Relaxed structures: TiIrCoAl

In TiIrCoAl, every Ir atom was replaced by Ni, Cu or Pt. Each began in the structure of TiIrCoAl, and the atoms and the lattice relaxed within its symmetry.

TiIrCoAl (F-43m), spin-polarized, relaxed in SCAN (VASP):
{"group": "F-43m", "cell": {"a": 5.962}, "sites": [["Al", "4b", 0, 0, 0.5], ["Co", "4c", 0.25, 0.25, 0.25], ["Ir", "4d", 0.25, 0.25, 0.75], ["Ti", "4a", 0, 0, 0]]}

TiNiCoAl (F-43m), relaxed in LDA (VASP):
{"group": "F-43m", "cell": {"a": 5.74}, "sites": [["Al", "4b", 0, 0, 0.5], ["Co", "4c", 0.25, 0.25, 0.25], ["Ni", "4d", 0.25, 0.25, 0.75], ["Ti", "4a", 0, 0, 0]]}

TiNiCoAl (F-43m), relaxed in SCAN (VASP) (doubtful: a missing or small moment may come from starting with too little spin, or none):
{"group": "F-43m", "cell": {"a": 5.788}, "sites": [["Al", "4b", 0, 0, 0.5], ["Co", "4c", 0.25, 0.25, 0.25], ["Ni", "4d", 0.25, 0.25, 0.75], ["Ti", "4a", 0, 0, 0]]}

TiNiCoAl (F-43m), relaxed in HSE06 (our DFT code) (doubtful: a missing or small moment may come from starting with too little spin, or none):
{"group": "F-43m", "cell": {"a": 5.797}, "sites": [["Al", "4b", 0, 0, 0.5], ["Co", "4c", 0.25, 0.25, 0.25], ["Ni", "4d", 0.25, 0.25, 0.75], ["Ti", "4a", 0, 0, 0]]}

TiCuCoAl (F-43m), relaxed in SCAN (VASP) (doubtful: a missing or small moment may come from starting with too little spin, or none):
{"group": "F-43m", "cell": {"a": 5.852}, "sites": [["Al", "4b", 0, 0, 0.5], ["Co", "4c", 0.25, 0.25, 0.25], ["Cu", "4d", 0.25, 0.25, 0.75], ["Ti", "4a", 0, 0, 0]]}

TiPtCoAl (F-43m), spin-polarized, not the ground state, relaxed in LDA (VASP) (doubtful):
{"group": "F-43m", "cell": {"a": 5.965}, "sites": [["Al", "4b", 0, 0, 0.5], ["Co", "4c", 0.25, 0.25, 0.25], ["Pt", "4d", 0.25, 0.25, 0.75], ["Ti", "4a", 0, 0, 0]]}

TiPtCoAl (F-43m), spin-polarized, not the ground state, relaxed in HSE06 (our DFT code):
{"group": "F-43m", "cell": {"a": 6.074}, "sites": [["Al", "4b", 0, 0, 0.5], ["Co", "4c", 0.25, 0.25, 0.25], ["Pt", "4d", 0.25, 0.25, 0.75], ["Ti", "4a", 0, 0, 0]]}

TiCuCoAl (F-43m), held on the lattice of TiIrCoAl, spin-polarized, relaxed in r2SCAN (our DFT code):
{"group": "F-43m", "cell": {"a": 5.992}, "sites": [["Al", "4b", 0, 0, 0.5], ["Co", "4c", 0.25, 0.25, 0.25], ["Cu", "4d", 0.25, 0.25, 0.75], ["Ti", "4a", 0, 0, 0]]}

TiCuCoAl (F-43m), held on the lattice of TiIrCoAl, spin-polarized, relaxed in PBEsol (our DFT code):
{"group": "F-43m", "cell": {"a": 5.951}, "sites": [["Al", "4b", 0, 0, 0.5], ["Co", "4c", 0.25, 0.25, 0.25], ["Cu", "4d", 0.25, 0.25, 0.75], ["Ti", "4a", 0, 0, 0]]}

TiCuCoAl (F-43m), held on the lattice of TiIrCoAl, spin-polarized, relaxed in LDA (VASP):
{"group": "F-43m", "cell": {"a": 5.907}, "sites": [["Al", "4b", 0, 0, 0.5], ["Co", "4c", 0.25, 0.25, 0.25], ["Cu", "4d", 0.25, 0.25, 0.75], ["Ti", "4a", 0, 0, 0]]}

TiCuCoAl (F-43m), held on the lattice of TiIrCoAl, spin-polarized, relaxed in SCAN (VASP):
{"group": "F-43m", "cell": {"a": 5.962}, "sites": [["Al", "4b", 0, 0, 0.5], ["Co", "4c", 0.25, 0.25, 0.25], ["Cu", "4d", 0.25, 0.25, 0.75], ["Ti", "4a", 0, 0, 0]]}

TiCuCoAl (F-43m), held on the lattice of TiIrCoAl, spin-polarized, relaxed in HSE06 (our DFT code):
{"group": "F-43m", "cell": {"a": 6.006}, "sites": [["Al", "4b", 0, 0, 0.5], ["Co", "4c", 0.25, 0.25, 0.25], ["Cu", "4d", 0.25, 0.25, 0.75], ["Ti", "4a", 0, 0, 0]]}
